Relaxed structures: InBSb2

Hydrostatic pressure was applied to InBSb2. The atoms and the lattice relaxed at each pressure.

InBSb2 (P3m1), at 1.5 GPa, relaxed in PBEsol (Quantum ESPRESSO):
{"group": "P3m1", "cell": {"a": 3.991, "c": 7.121}, "sites": [["B", "1a", 0, 0, 0.9985], ["In", "1c", "2/3", "1/3", 0.4802], ["Sb", "1a", 0, 0, 0.6807], ["Sb", "1c", "2/3", "1/3", 0.0906]]}

InBSb2 (P3m1), at 3 GPa, relaxed in PBEsol (Quantum ESPRESSO):
{"group": "P3m1", "cell": {"a": 3.948, "c": 7.108}, "sites": [["B", "1a", 0, 0, 0.9991], ["In", "1c", "2/3", "1/3", 0.4782], ["Sb", "1a", 0, 0, 0.6821], ["Sb", "1c", "2/3", "1/3", 0.0905]]}

InBSb2 (P3m1), at 4.5 GPa, relaxed in PBEsol (Quantum ESPRESSO):
{"group": "P3m1", "cell": {"a": 3.892, "c": 7.138}, "sites": [["B", "1a", 0, 0, 0.9992], ["In", "1c", "2/3", "1/3", 0.4752], ["Sb", "1a", 0, 0, 0.6849], ["Sb", "1c", "2/3", "1/3", 0.0908]]}

InBSb2 (P3m1), at 6 GPa, relaxed in PBEsol (Quantum ESPRESSO):
{"group": "P3m1", "cell": {"a": 3.448, "c": 8.513}, "sites": [["B", "1a", 0, 0, 0.994], ["In", "1c", "2/3", "1/3", 0.4326], ["Sb", "1a", 0, 0, 0.7328], ["Sb", "1c", "2/3", "1/3", 0.0906]]}
